Relaxed structures: In2Al2PSb3

In In2Al2PSb3, every Sb atom was replaced by As or Bi. Each began in the structure of In2Al2PSb3, and the atoms and the lattice relaxed within its symmetry.

In2Al2PSb3 (P-4m2), relaxed in LDA (ABINIT):
{"group": "P-4m2", "cell": {"a": 4.326, "c": 12.223}, "sites": [["Al", "2g", 0, 0.5, 0.8754], ["In", "2g", 0, 0.5, 0.3868], ["P", "1c", 0.5, 0.5, 0.5], ["Sb", "1b", 0.5, 0.5, 0], ["Sb", "2e", 0, 0, 0.2472]]}

In2Al2PAs3 (P-4m2), relaxed in LDA (ABINIT):
{"group": "P-4m2", "cell": {"a": 4.082, "c": 11.53}, "sites": [["Al", "2g", 0, 0.5, 0.8813], ["As", "1b", 0.5, 0.5, 0], ["As", "2e", 0, 0, 0.2352], ["In", "2g", 0, 0.5, 0.3725], ["P", "1c", 0.5, 0.5, 0.5]]}

In2Al2PBi3 (P-4m2), relaxed in PBEsol (VASP):
{"group": "P-4m2", "cell": {"a": 4.468, "c": 12.648}, "sites": [["Al", "2g", 0, 0.5, 0.8737], ["Bi", "1b", 0.5, 0.5, 0], ["Bi", "2e", 0, 0, 0.2505], ["In", "2g", 0, 0.5, 0.3921], ["P", "1c", 0.5, 0.5, 0.5]]}

In2Al2PBi3 (P-4m2), relaxed in LDA (ABINIT):
{"group": "P-4m2", "cell": {"a": 4.424, "c": 12.522}, "sites": [["Al", "2g", 0, 0.5, 0.8735], ["Bi", "1b", 0.5, 0.5, 0], ["Bi", "2e", 0, 0, 0.2509], ["In", "2g", 0, 0.5, 0.3921], ["P", "1c", 0.5, 0.5, 0.5]]}

In2Al2PAs3 (P-4m2), held on the lattice of In2Al2PSb3, relaxed in r2SCAN (VASP):
{"group": "P-4m2", "cell": {"a": 4.387, "c": 12.413}, "sites": [["Al", "2g", 0, 0.5, 0.8813], ["As", "1b", 0.5, 0.5, 0], ["As", "2e", 0, 0, 0.2354], ["In", "2g", 0, 0.5, 0.3723], ["P", "1c", 0.5, 0.5, 0.5]]}

In2Al2PAs3 (P-4m2), held on the lattice of In2Al2PSb3, relaxed in PBEsol (VASP):
{"group": "P-4m2", "cell": {"a": 4.372, "c": 12.357}, "sites": [["Al", "2g", 0, 0.5, 0.8809], ["As", "1b", 0.5, 0.5, 0], ["As", "2e", 0, 0, 0.2364], ["In", "2g", 0, 0.5, 0.3731], ["P", "1c", 0.5, 0.5, 0.5]]}

In2Al2PAs3 (P-4m2), held on the lattice of In2Al2PSb3, relaxed in LDA (ABINIT):
{"group": "P-4m2", "cell": {"a": 4.326, "c": 12.223}, "sites": [["Al", "2g", 0, 0.5, 0.8807], ["As", "1b", 0.5, 0.5, 0], ["As", "2e", 0, 0, 0.2368], ["In", "2g", 0, 0.5, 0.3731], ["P", "1c", 0.5, 0.5, 0.5]]}
